Relaxed structures: TiMo

In TiMo, every Mo atom was replaced by Nb or Ta. Each began in the structure of TiMo, and the atoms and the lattice relaxed within its symmetry.

TiMo (Pmmn), relaxed in PBEsol:
{"group": "Pmmn", "origin": 2, "cell": {"a": 3.135, "b": 4.428, "c": 9.033}, "sites": [["Mo", "2a", 0.25, 0.25, 0.5065], ["Mo", "2b", 0.25, 0.75, 0.2579], ["Ti", "2a", 0.25, 0.25, 0.9762], ["Ti", "2b", 0.25, 0.75, 0.7477]]}

TiMo (Pmmn), relaxed in HSE06:
{"group": "Pmmn", "origin": 2, "cell": {"a": 3.152, "b": 4.432, "c": 9.128}, "sites": [["Mo", "2a", 0.25, 0.25, 0.5073], ["Mo", "2b", 0.25, 0.75, 0.2598], ["Ti", "2a", 0.25, 0.25, 0.9712], ["Ti", "2b", 0.25, 0.75, 0.7477]]}

TiMo (Pmmn), relaxed in HISS+SOC:
{"group": "Pmmn", "origin": 2, "cell": {"a": 3.148, "b": 4.428, "c": 9.109}, "sites": [["Mo", "2a", 0.25, 0.25, 0.5076], ["Mo", "2b", 0.25, 0.75, 0.2601], ["Ti", "2a", 0.25, 0.25, 0.9712], ["Ti", "2b", 0.25, 0.75, 0.7481]]}

TiNb (Pmmn), unstable to distortion according to a learned potential, relaxed in PBEsol:
{"group": "Pmmn", "origin": 2, "cell": {"a": 3.276, "b": 4.646, "c": 8.922}, "sites": [["Nb", "2a", 0.25, 0.25, 0.5069], ["Nb", "2b", 0.25, 0.75, 0.2476], ["Ti", "2a", 0.25, 0.25, 0.993], ["Ti", "2b", 0.25, 0.75, 0.7493]]}

TiNb (Pmmn), unstable to distortion according to a learned potential, relaxed in HISS+SOC:
{"group": "Pmmn", "origin": 2, "cell": {"a": 3.28, "b": 4.769, "c": 8.968}, "sites": [["Nb", "2a", 0.25, 0.25, 0.5082], ["Nb", "2b", 0.25, 0.75, 0.2557], ["Ti", "2a", 0.25, 0.25, 0.9815], ["Ti", "2b", 0.25, 0.75, 0.7501]]}

TiTa (Pmmn), relaxed in PBEsol:
{"group": "Pmmn", "origin": 2, "cell": {"a": 3.307, "b": 4.459, "c": 9.277}, "sites": [["Ta", "2a", 0.25, 0.25, 0.5121], ["Ta", "2b", 0.25, 0.75, 0.2333], ["Ti", "2a", 0.25, 0.25, 0.0182], ["Ti", "2b", 0.25, 0.75, 0.7355]]}

TiTa (Pmmn), relaxed in HSE06:
{"group": "Pmmn", "origin": 2, "cell": {"a": 3.408, "b": 4.399, "c": 9.442}, "sites": [["Ta", "2a", 0.25, 0.25, 0.5157], ["Ta", "2b", 0.25, 0.75, 0.2275], ["Ti", "2a", 0.25, 0.25, 0.0237], ["Ti", "2b", 0.25, 0.75, 0.731]]}

TiTa (Pmmn), relaxed in HISS+SOC:
{"group": "Pmmn", "origin": 2, "cell": {"a": 3.421, "b": 4.402, "c": 9.38}, "sites": [["Ta", "2a", 0.25, 0.25, 0.5151], ["Ta", "2b", 0.25, 0.75, 0.2277], ["Ti", "2a", 0.25, 0.25, 0.0225], ["Ti", "2b", 0.25, 0.75, 0.7311]]}

TiTa (Pmmn), held on the lattice of TiMo, relaxed in PBEsol:
{"group": "Pmmn", "origin": 2, "cell": {"a": 3.135, "b": 4.428, "c": 9.033}, "sites": [["Ta", "2a", 0.25, 0.25, 0.508], ["Ta", "2b", 0.25, 0.75, 0.2349], ["Ti", "2a", 0.25, 0.25, 0.0149], ["Ti", "2b", 0.25, 0.75, 0.7411]]}

TiTa (Pmmn), held on the lattice of TiMo, relaxed in r2SCAN:
{"group": "Pmmn", "origin": 2, "cell": {"a": 3.163, "b": 4.461, "c": 9.126}, "sites": [["Ta", "2a", 0.25, 0.25, 0.5103], ["Ta", "2b", 0.25, 0.75, 0.2332], ["Ti", "2a", 0.25, 0.25, 0.0179], ["Ti", "2b", 0.25, 0.75, 0.7376]]}

TiTa (Pmmn), held on the lattice of TiMo, relaxed in HISS+SOC:
{"group": "Pmmn", "origin": 2, "cell": {"a": 3.148, "b": 4.428, "c": 9.107}, "sites": [["Ta", "2a", 0.25, 0.25, 0.5144], ["Ta", "2b", 0.25, 0.75, 0.228], ["Ti", "2a", 0.25, 0.25, 0.0239], ["Ti", "2b", 0.25, 0.75, 0.7326]]}
